Relaxed structures: Zr2As3PS12

In Zr2As3PS12, every P atom was replaced by N, Sb or Bi. Each began in the structure of Zr2As3PS12, and the atoms and the lattice relaxed within its symmetry.

Zr2As3PS12 (Pm), relaxed in r2SCAN (our DFT code):
{"group": "Pm", "cell": {"a": 6.995, "b": 9.656, "c": 7.19, "beta": 91.8}, "sites": [["As", "1a", 0.0564, 0, 0.3365], ["As", "1a", 0.9367, 0, 0.665], ["As", "1b", 0.3497, 0.5, 0.9438], ["P", "1b", 0.6762, 0.5, 0.0566], ["S", "1a", 0.1774, 0, 0.8616], ["S", "1a", 0.8177, 0, 0.1388], ["S", "1b", 0.1574, 0.5, 0.1745], ["S", "1b", 0.8427, 0.5, 0.8308], ["S", "2c", 0.2069, 0.1903, 0.2971], ["S", "2c", 0.2907, 0.3103, 0.797], ["S", "2c", 0.7063, 0.3217, 0.1965], ["S", "2c", 0.7864, 0.1897, 0.7066], ["Zr", "2c", 0.0025, 0.2507, 0.9991]]}

Zr2As3PS12 (Pm), relaxed in BLYP (our DFT code):
{"group": "Pm", "cell": {"a": 7.414, "b": 9.859, "c": 7.679, "beta": 91.38}, "sites": [["As", "1a", 0.0491, 0, 0.3318], ["As", "1a", 0.941, 0, 0.6694], ["As", "1b", 0.35, 0.5, 0.9488], ["P", "1b", 0.6816, 0.5, 0.0523], ["S", "1a", 0.1685, 0, 0.8624], ["S", "1a", 0.8265, 0, 0.1356], ["S", "1b", 0.1543, 0.5, 0.1639], ["S", "1b", 0.8452, 0.5, 0.8396], ["S", "2c", 0.1914, 0.1916, 0.285], ["S", "2c", 0.2834, 0.3089, 0.8115], ["S", "2c", 0.7137, 0.3219, 0.1825], ["S", "2c", 0.7994, 0.1906, 0.7207], ["Zr", "2c", 0.0041, 0.2504, 0.9985]]}

Zr2As3NS12 (Pm), unstable to distortion according to a learned potential, relaxed in PBE (VASP):
{"group": "Pm", "cell": {"a": 6.816, "b": 9.528, "c": 7.4, "beta": 95.25}, "sites": [["As", "1a", 0.06, 0, 0.3403], ["As", "1a", 0.9342, 0, 0.663], ["As", "1b", 0.3552, 0.5, 0.9458], ["N", "1b", 0.6735, 0.5, 0.0488], ["S", "1a", 0.1772, 0, 0.8788], ["S", "1a", 0.806, 0, 0.1354], ["S", "1b", 0.1765, 0.5, 0.1744], ["S", "1b", 0.8182, 0.5, 0.8609], ["S", "2c", 0.2156, 0.1941, 0.3016], ["S", "2c", 0.2946, 0.3062, 0.8054], ["S", "2c", 0.711, 0.3401, 0.1702], ["S", "2c", 0.7797, 0.1949, 0.6984], ["Zr", "2c", 0.9987, 0.2513, 0.0008]]}

Zr2SbAs3S12 (Pm), relaxed in PBE (VASP):
{"group": "Pm", "cell": {"a": 7.357, "b": 9.721, "c": 7.698, "beta": 92.17}, "sites": [["As", "1a", 0.3324, 0, 0.9487], ["As", "1a", 0.6713, 0, 0.0606], ["As", "1b", 0.0598, 0.5, 0.315], ["S", "1a", 0.1492, 0, 0.1658], ["S", "1a", 0.8554, 0, 0.8435], ["S", "1b", 0.1756, 0.5, 0.8709], ["S", "1b", 0.8316, 0.5, 0.1239], ["S", "2c", 0.2015, 0.308, 0.2777], ["S", "2c", 0.2812, 0.1928, 0.8147], ["S", "2c", 0.7243, 0.1925, 0.194], ["S", "2c", 0.7881, 0.2939, 0.723], ["Sb", "1b", 0.9358, 0.5, 0.6564], ["Zr", "2c", 0.9993, 0.2495, 0.9983]]}

Zr2SbAs3S12 (Pm), relaxed in BLYP (our DFT code):
{"group": "Pm", "cell": {"a": 7.683, "b": 9.97, "c": 8.077, "beta": 91.75}, "sites": [["As", "1a", 0.3301, 0, 0.9552], ["As", "1a", 0.6736, 0, 0.0554], ["As", "1b", 0.0528, 0.5, 0.3097], ["S", "1a", 0.1483, 0, 0.1615], ["S", "1a", 0.8575, 0, 0.8494], ["S", "1b", 0.17, 0.5, 0.8698], ["S", "1b", 0.8362, 0.5, 0.1231], ["S", "2c", 0.1893, 0.3107, 0.2683], ["S", "2c", 0.2758, 0.1901, 0.8259], ["S", "2c", 0.7306, 0.1895, 0.184], ["S", "2c", 0.8, 0.2974, 0.7326], ["Sb", "1b", 0.943, 0.5, 0.6591], ["Zr", "2c", 0.9986, 0.2494, 0.9974]]}

Zr2BiAs3S12 (Pm), unstable to distortion according to a learned potential, relaxed in PBE (VASP):
{"group": "Pm", "cell": {"a": 7.483, "b": 9.465, "c": 8.1, "beta": 97.84}, "sites": [["As", "1a", 0.3207, 0, 0.9384], ["As", "1a", 0.6688, 0, 0.0348], ["As", "1b", 0.0958, 0.5, 0.3438], ["Bi", "1b", 0.8803, 0.5, 0.6442], ["S", "1a", 0.1489, 0, 0.1375], ["S", "1a", 0.7853, 0, 0.7833], ["S", "1b", 0.1498, 0.5, 0.8696], ["S", "1b", 0.8653, 0.5, 0.1324], ["S", "2c", 0.2414, 0.308, 0.2857], ["S", "2c", 0.2614, 0.2021, 0.8184], ["S", "2c", 0.7505, 0.1899, 0.1711], ["S", "2c", 0.7649, 0.2596, 0.7665], ["Zr", "2c", 0.0244, 0.2676, 0.0161]]}
